Relaxed structures: ScSi2TaO8

One point defect at a time was put into ScSi2TaO8: O vacancy (site 1 of 2); O vacancy (site 2 of 2); Si vacancy (site 1 of 2). The perfect cell has 36 atoms. Its lattice was held, and the atoms relaxed.

A neutral O vacancy (site 1 of 2) in ScSi2TaO8 (I-4m2), 36-atom cell, relaxed in PBE (VASP):
35
Lattice="-6.5489 0 0 0 -6.5489 0 -3.2744 3.2744 8.9373" pbc="T T T"
Sc 0 -6.545 -0.001
O -4.452 0.024 0.344
O -2.097 0.024 0.344
O -4.534 -3.304 1.031
O -2.015 -3.304 1.031
Ta -6.549 -3.265 1.483
Si -3.274 0.008 1.488
O -6.549 -5.269 1.948
O -6.549 -1.237 1.914
O -3.274 -5.362 2.623
O -3.274 -1.179 2.61
Sc -3.274 -3.265 2.938
Si -6.549 0.01 2.978
O -7.737 -3.217 3.364
O -5.361 -3.217 3.364
O -7.807 -0.005 4.031
O -5.29 -0.005 4.031
Si -6.549 -3.213 4.494
Ta -3.274 -0.001 4.471
O -3.274 -4.542 4.919
O -3.274 -2.008 4.915
O -6.549 -4.437 5.589
O -6.549 -2.069 5.702
Si -3.274 -3.273 5.956
Sc -6.549 0.035 5.951
O -8.632 -0.006 6.328
O -4.465 -0.006 6.328
O -8.562 -3.271 7.012
O -4.536 -3.271 7.012
Ta -6.549 -3.355 7.464
Si -3.274 -0.001 7.453
O -6.549 1.222 7.879
O -3.274 -1.19 8.573
O -3.274 1.191 8.574
Si -6.549 -0.202 8.841

A neutral O vacancy (site 2 of 2) in ScSi2TaO8 (I-4m2), 36-atom cell, relaxed in PBE (VASP):
35
Lattice="-6.5489 0 0 0 -6.5489 0 -3.2744 3.2744 8.9373" pbc="T T T"
Si -3.278 -3.274 0.005
Sc -6.518 0 0.032
O -4.396 0 0.363
O -4.549 -3.274 1.037
O -2.02 -3.274 1.053
Si -3.071 0 1.395
Ta -6.557 -3.274 1.486
O -6.566 -5.296 1.915
O -6.566 -1.252 1.915
O -3.238 -5.372 2.604
O -3.238 -1.176 2.604
Sc -3.281 -3.274 2.979
Si -6.551 0 2.976
O -7.743 -3.274 3.34
O -5.378 -3.274 3.327
O -7.796 0 4.04
O -5.286 0 4.01
Ta -3.276 0 4.429
Si -6.557 -3.274 4.465
O -3.32 -4.531 4.925
O -3.32 -2.018 4.925
O -6.552 -4.459 5.596
O -6.552 -2.09 5.596
Si -3.329 -3.274 5.984
Sc -6.548 0 5.954
O -8.635 0 6.329
O -4.469 0 6.314
O -8.601 -3.274 7.021
O -4.555 -3.274 7.109
Ta -6.593 -3.274 7.44
Si -3.286 0 7.441
O -6.529 -1.27 7.903
O -6.529 1.27 7.903
O -3.298 -1.188 8.579
O -3.298 1.188 8.579

A neutral Si vacancy (site 1 of 2) in ScSi2TaO8 (I-4m2), 36-atom cell, relaxed in PBE (VASP):
{"group": "C2", "cell": {"a": 9.262, "b": 9.262, "c": 10.066, "beta": 117.39}, "sites": [["O", "4c", 0.0077, 0.9955, 0.2028], ["O", "4c", 0.0086, 0.4254, 0.7069], ["O", "4c", 0.0202, 0.6262, 0.1322], ["O", "4c", 0.0266, 0.7372, 0.3715], ["O", "4c", 0.132, 0.2432, 0.9533], ["O", "4c", 0.1343, 0.5163, 0.1376], ["O", "4c", 0.139, 0.1759, 0.4551], ["O", "4c", 0.1548, 0.9249, 0.6148], ["O", "4c", 0.1813, 0.932, 0.0496], ["O", "4c", 0.1815, 0.495, 0.5489], ["O", "4c", 0.1892, 0.1779, 0.2018], ["O", "4c", 0.1983, 0.2377, 0.7092], ["Sc", "2b", 0, 0.3332, 0.5], ["Sc", "4c", 0.1947, 0.8593, 0.8384], ["Si", "2b", 0, 0.8268, 0.5], ["Si", "4c", 0.1638, 0.0853, 0.3286], ["Si", "4c", 0.1653, 0.3342, 0.8284], ["Ta", "2a", 0, 0.0855, 0], ["Ta", "4c", 0.1713, 0.5826, 0.3455]]}
